Crystal record: TaTiWMo (F-43m)

TaTiWMo was derived from TaNbWMo (F-43m) by replacing Nb by Ti.

How was it computed?
The geometry is from r2SCAN (our DFT code, 500 eV cutoff) under symmetry constraints. Values from PBEsol (our DFT code) follow a separate relaxation.

Computing times, on virtual CPUs of a shared AMD EPYC server
Method | k-points | One run
r2SCAN (our DFT code) | 10×10×10 | 27 s on 1 CPU
PBEsol (our DFT code) | 10×10×10 | 13 s on 1 CPU
MS2 (VASP) | 10×10×10 | not given
mBEEF (VASP) | 10×10×10 | not given
HSE06 (our DFT code) | 8×8×8 | 37 s on 4 CPUs
HISS (our DFT code) | 8×8×8 | 40 s on 4 CPUs
One run is the wall time to compute the 4-atom cell from scratch, at fixed geometry with those k-points, plus any analysis of its bands, orbitals and charges, which differs between methods.

The plasma energy is the unscreened one, from the bands' slopes on the Fermi surface, which was sampled on a fine grid of its own, and not on the k-mesh. It is not the plasmon's energy, which is shifted by transitions between bands. Among metals that have been measured, Drude fits to optical data mostly come within 10% of such values for simple and noble metals. They are up to about 40% lower for transition metals and their compounds, and lower still for strongly correlated ones. Spin-orbit coupling can matter with Ta and W: in tests on metals with 5d elements, it lowered the plasma energy by 5% typically and 17% at most. The resistivity is only the part that phonons cause in a perfect, ordered crystal, by the Boltzmann equation with harmonic phonons and no thermal expansion. In tests, half of 74 compounds measured 1.1 to 2 times r2SCAN's value, or 1.2 to 2.1 times PBEsol's, in part from their defects. A quarter measured more, carbides often several times as much, and a few about a third less than was computed. Spin-orbit coupling is left out, and can matter with Ta or W: in tests with Ta, W, Re, Ir and Pt, leaving it out put the resistivity 4 to 36% low.

Where are the atoms?
Cubic, F-43m (No. 216), with a = 6.386 Å
Ti 4b (0, 0, 1/2)
Mo 4d (1/4, 1/4, 3/4)
Ta 4a (0, 0, 0)
W 4c (1/4, 1/4, 1/4)

What is known of its stability?
At 0 K, r2SCAN finds no imaginary vibration in a supercell of 256 atoms.

What does the calculation predict?
Property | r2SCAN | PBEsol
Formation energy (eV/atom) | −0.046 | −0.067
Volume per atom (Å³) | 16.28 | 15.94
Resistivity from phonons at 300 K (mean over directions), in μΩ cm | 13.6 | 11.6
Drude plasma energy (mean over directions), in eV | 8.00 | 8.08

It has no band gap in r2SCAN, and the states at the Fermi level are mainly W d, Mo d and Ti d. It has none in HSE06 or HISS either.